Relaxed structures: PbTiO3

Biaxial strain was applied to PbTiO3 in the (110) plane. Positive strain is tensile. The atoms and the rest of the lattice relaxed, so that the only stress is the imposed one.

PbTiO3 (P4mm), +1% biaxial strain in the (110) plane, relaxed in PBEsol (VASP):
{"group": "Cmm2", "cell": {"a": 5.451, "b": 5.535, "c": 4.233}, "sites": [["O", "2b", 0, 0.5, 0.0019], ["O", "4c", 0.25, 0.25, 0.505], ["Pb", "2a", 0, 0, 0.8781], ["Ti", "2b", 0, 0.5, 0.4198]]}

PbTiO3 (P4mm), +2% biaxial strain in the (110) plane, relaxed in PBEsol (VASP):
{"group": "Cmm2", "cell": {"a": 5.424, "b": 5.59, "c": 4.274}, "sites": [["O", "2b", 0, 0.5, 0.0061], ["O", "4c", 0.25, 0.25, 0.5063], ["Pb", "2a", 0, 0, 0.8727], ["Ti", "2b", 0, 0.5, 0.4183]]}

PbTiO3 (P4mm), +3% biaxial strain in the (110) plane, relaxed in PBEsol (VASP) (doubtful):
{"group": "Cmm2", "cell": {"a": 5.399, "b": 5.645, "c": 4.316}, "sites": [["O", "2b", 0, 0.5, 0.0103], ["O", "4c", 0.25, 0.25, 0.5076], ["Pb", "2a", 0, 0, 0.8673], ["Ti", "2b", 0, 0.5, 0.4171]]}

PbTiO3 (P4mm), +3% biaxial strain in the (110) plane, other dimensions held, relaxed in PBEsol (VASP):
{"group": "Cmm2", "cell": {"a": 5.48, "b": 5.645, "c": 4.316}, "sites": [["O", "2b", 0, 0.5, 0.0123], ["O", "4c", 0.25, 0.25, 0.5081], ["Pb", "2a", 0, 0, 0.8634], ["Ti", "2b", 0, 0.5, 0.4179]]}
